Crystal record: HfZrRu2Sn2 (P-4m2)

HfZrRu2Sn2 was derived from HfRuSb (F-43m) by replacing 50% of the Hf by Zr in an ordered pattern, then replacing Sb by Sn.

We optimised the atoms and lattice with plane-wave r2SCAN in our DFT code, keeping the symmetry. For comparison we relaxed it with the hybrid HSE06 (our DFT code), PBEsol (our DFT code) and the machine-learned potential PET-OMAD-S.

Computing times, on virtual CPUs of a shared AMD EPYC server
Method | k-points | One run
r2SCAN (our DFT code) | 9×9×6 | 94 s on 1 CPU
PBEsol (our DFT code) | 9×9×6 | 64 s on 1 CPU
r2SCAN+SOC (our DFT code) | 9×9×6 | 1.8 min on 2 CPUs
SCAN+rVV10 (VASP) | 9×9×6 | not given
HSE06 (our DFT code) | 7×7×5 | 99 s on 4 CPUs
PET-OMAD-S | n/a | under 1 s on 1 CPU
One run is the wall time to compute the 6-atom cell from scratch, at fixed geometry with those k-points, plus any analysis of its bands, orbitals and charges, which differs between methods.

HSE06 tends to make a metal's bands too wide and its moments too large, so a GGA is often nearer to measurement. The density of states is a broadened average over interpolated bands, and can be 20% or more from the value at the Fermi level itself.

Tetragonal, P-4m2 (No. 115), with a = 4.478 Å, c = 6.323 Å
Ru 2g (0, 1/2, 0.253)
Sn 1d (0, 0, 1/2), 1b (1/2, 1/2, 0)
Zr 1a (0, 0, 0)
Hf 1c (1/2, 1/2, 1/2)

Property | r2SCAN | HSE06 | PBEsol | PET-OMAD-S
Formation energy (eV/atom) | −0.374 | −0.403 | −0.324 | −0.341
Volume per atom (Å³) | 21.14 | 20.96 | 20.73 | 20.56
Bulk modulus (GPa) | n/a | n/a | 142 | 130
Density of states at E_F (states/eV per atom) | 1.45 | 1.26 | 1.55 | n/a
Highest phonon at Γ (cm⁻¹) | 182 | 181 | 183 | 183

It has no band gap in r2SCAN, and the states at the Fermi level are mainly Sn p, Ru d, Zr d and Hf d. It has none in HSE06 either.

At 0 K, r2SCAN finds no imaginary vibration at the zone centre, though HSE06 finds it unstable, with imaginary vibration at the zone centre (down to 50i cm⁻¹).